Relaxed structures: Sr2Pt4PdGa3

One point defect at a time was put into Sr2Pt4PdGa3: Sr vacancy; Pt vacancy (site 1 of 3); Pt vacancy (site 3 of 3). The perfect cell has 30 atoms. Its lattice was held, and the atoms relaxed.

Sr2Pt4PdGa3 (P-4m2), relaxed in r2SCAN:
{"group": "P-4m2", "cell": {"a": 4.219, "c": 10.964}, "sites": [["Ga", "1b", 0.5, 0.5, 0], ["Ga", "2g", 0, 0.5, 0.3713], ["Pd", "1a", 0, 0, 0], ["Pt", "1c", 0.5, 0.5, 0.5], ["Pt", "1d", 0, 0, 0.5], ["Pt", "2g", 0, 0.5, 0.1477], ["Sr", "2g", 0, 0.5, 0.7562]]}

Sr2Pt4PdGa3 (P-4m2), relaxed in PBEsol:
{"group": "P-4m2", "cell": {"a": 4.159, "c": 11.038}, "sites": [["Ga", "1b", 0.5, 0.5, 0], ["Ga", "2g", 0, 0.5, 0.3697], ["Pd", "1a", 0, 0, 0], ["Pt", "1c", 0.5, 0.5, 0.5], ["Pt", "1d", 0, 0, 0.5], ["Pt", "2g", 0, 0.5, 0.1479], ["Sr", "2g", 0, 0.5, 0.7562]]}

A neutral Sr vacancy in Sr2Pt4PdGa3 (P-4m2), 30-atom cell, relaxed in r2SCAN:
29
Lattice="4.2189 4.2189 0 -4.2189 8.4379 0 0 0 10.9636" pbc="T T T"
Ga -2.109 6.328 0.021
Ga 1.831 2.086 0.183
Ga 2.388 6.352 0.183
Pt 2.109 4.219 1.556
Pt -2.117 4.257 1.642
Pt -2.102 8.4 1.642
Sr 0.025 6.323 2.653
Sr -0.025 10.553 2.653
Ga 2.109 4.219 3.987
Ga -2.047 4.165 4.071
Ga -2.172 8.492 4.071
Pt 2.112 2.141 5.469
Pt 0.034 4.225 5.468
Pt 4.185 4.213 5.468
Pt -2.109 6.328 5.456
Pt 2.107 6.297 5.469
Pt 0 8.438 5.454
Ga 0 2.109 6.836
Ga 0.003 6.328 6.87
Ga -0.003 10.548 6.87
Sr -2.103 8.435 8.295
Sr 2.103 8.441 8.295
Sr 2.109 4.219 8.356
Pt 0 2.109 9.277
Pt -0.008 6.32 9.334
Pt 0.008 10.555 9.334
Pd 0 8.438 10.949
Pd -0.048 4.205 10.958
Pd -4.171 8.452 10.958

A neutral Sr vacancy in Sr2Pt4PdGa3 (P-4m2), 30-atom cell, relaxed in PBEsol:
29
Lattice="4.159 4.159 0 -4.159 8.318 0 0 0 11.0376" pbc="T T T"
Pd -0.027 4.153 0.002
Ga -2.079 6.238 0.015
Pd -4.132 8.324 0.002
Pd 0 8.318 0.006
Ga 1.932 2.065 0.099
Ga 2.227 6.253 0.099
Pt -2.073 4.183 1.646
Pt 2.079 4.159 1.578
Pt -2.086 8.294 1.646
Sr 0.016 6.242 2.684
Sr -0.016 10.394 2.684
Ga 2.079 4.159 4.007
Ga -2.006 4.1 4.077
Ga -2.153 8.377 4.077
Pt 2.078 2.106 5.517
Pt 0.033 4.163 5.522
Pt 4.126 4.155 5.522
Pt -2.079 6.238 5.494
Pt 2.081 6.212 5.517
Pt 0 8.318 5.483
Ga 0 2.079 6.927
Ga 0.002 6.248 6.941
Ga -0.002 10.388 6.941
Sr -2.078 4.169 8.349
Sr -2.081 8.308 8.349
Sr 2.079 4.159 8.38
Pt 0 2.079 9.371
Pt 0.021 6.234 9.41
Pt -0.021 10.402 9.41

A neutral Pt vacancy (site 1 of 3) in Sr2Pt4PdGa3 (P-4m2), 30-atom cell, relaxed in r2SCAN:
{"group": "C222", "cell": {"a": 5.966, "b": 17.899, "c": 10.964}, "sites": [["Ga", "2b", 0, 0.5, 0], ["Ga", "4g", 0, 0.1565, 0], ["Ga", "4k", 0.25, 0.25, 0.36], ["Ga", "8l", 0.2383, 0.4163, 0.6121], ["Pd", "2a", 0, 0, 0], ["Pd", "4g", 0, 0.351, 0], ["Pt", "2d", 0, 0, 0.5], ["Pt", "4h", 0, 0.1692, 0.5], ["Pt", "4h", 0, 0.3263, 0.5], ["Pt", "4k", 0.25, 0.25, 0.1311], ["Pt", "8l", 0.2483, 0.079, 0.8361], ["Sr", "4k", 0.25, 0.25, 0.7694], ["Sr", "8l", 0.2471, 0.084, 0.2515]]}

A neutral Pt vacancy (site 1 of 3) in Sr2Pt4PdGa3 (P-4m2), 30-atom cell, relaxed in PBEsol:
{"group": "C222", "cell": {"a": 5.882, "b": 17.645, "c": 11.038}, "sites": [["Ga", "2b", 0, 0.5, 0], ["Ga", "4g", 0, 0.1564, 0], ["Ga", "4k", 0.25, 0.25, 0.3584], ["Ga", "8l", 0.2352, 0.4168, 0.6148], ["Pd", "2a", 0, 0, 0], ["Pd", "4g", 0, 0.3498, 0], ["Pt", "2d", 0, 0, 0.5], ["Pt", "4h", 0, 0.1681, 0.5], ["Pt", "4h", 0, 0.326, 0.5], ["Pt", "4k", 0.25, 0.25, 0.1316], ["Pt", "8l", 0.2497, 0.079, 0.837], ["Sr", "4k", 0.25, 0.25, 0.7693], ["Sr", "8l", 0.2452, 0.0844, 0.2499]]}

A neutral Pt vacancy (site 3 of 3) in Sr2Pt4PdGa3 (P-4m2), 30-atom cell, relaxed in r2SCAN:
29
Lattice="4.2189 4.2189 0 -4.2189 8.4379 0 0 0 10.9636" pbc="T T T"
Ga -2.109 6.328 0.015
Ga 2.076 6.326 0.021
Pd 0 8.438 0.01
Ga -2.076 10.55 0.021
Pt 2.109 4.219 1.53
Pt -2.049 4.227 1.585
Pt -2.17 8.43 1.585
Sr 0.003 6.327 2.637
Sr -0.003 10.549 2.637
Sr 0 2.109 2.693
Ga 2.109 4.219 4.037
Ga -2.097 8.421 4.072
Ga 2.097 8.455 4.072
Pt -0.001 4.256 5.47
Pt -2.109 6.328 5.525
Pt 2.055 6.327 5.478
Pt -2.055 10.549 5.478
Pt 0.001 12.619 5.47
Pt 0 8.438 5.554
Ga 0 2.109 6.757
Ga -0.028 6.313 6.984
Ga 0.028 10.562 6.984
Sr 2.109 4.219 8.339
Sr 2.098 8.379 8.364
Sr -2.098 8.497 8.364
Pt -0.016 6.185 9.485
Pt 0.016 10.69 9.485
Pd 0 0.687 10.747
Pd 0 3.532 10.747

A neutral Pt vacancy (site 3 of 3) in Sr2Pt4PdGa3 (P-4m2), 30-atom cell, relaxed in PBEsol:
29
Lattice="4.159 4.159 0 -4.159 8.318 0 0 0 11.0376" pbc="T T T"
Ga -2.079 6.238 0.022
Ga 2.036 6.239 0.012
Pd 0 8.318 0.011
Ga -2.036 10.397 0.012
Pt 2.079 4.159 1.541
Pt -2.013 4.165 1.598
Pt -2.146 8.312 1.598
Sr 0 2.079 2.704
Sr 0.006 6.242 2.66
Sr -0.006 10.394 2.66
Ga 2.079 4.159 4.048
Ga -2.069 8.303 4.085
Ga 2.069 8.332 4.085
Pt 0.001 4.184 5.51
Pt 2.036 6.235 5.518
Pt -2.036 10.401 5.518
Pt -0.001 12.452 5.51
Pt -2.079 6.238 5.557
Pt 0 8.318 5.586
Ga 0 2.079 6.858
Ga -0.027 6.218 7.036
Ga 0.027 10.418 7.036
Sr 2.079 4.159 8.401
Sr 2.061 8.26 8.419
Sr -2.061 8.376 8.419
Pt -0.027 6.096 9.536
Pt 0.027 10.54 9.536
Pd -0.003 0.649 10.821
Pd 0.003 3.51 10.821
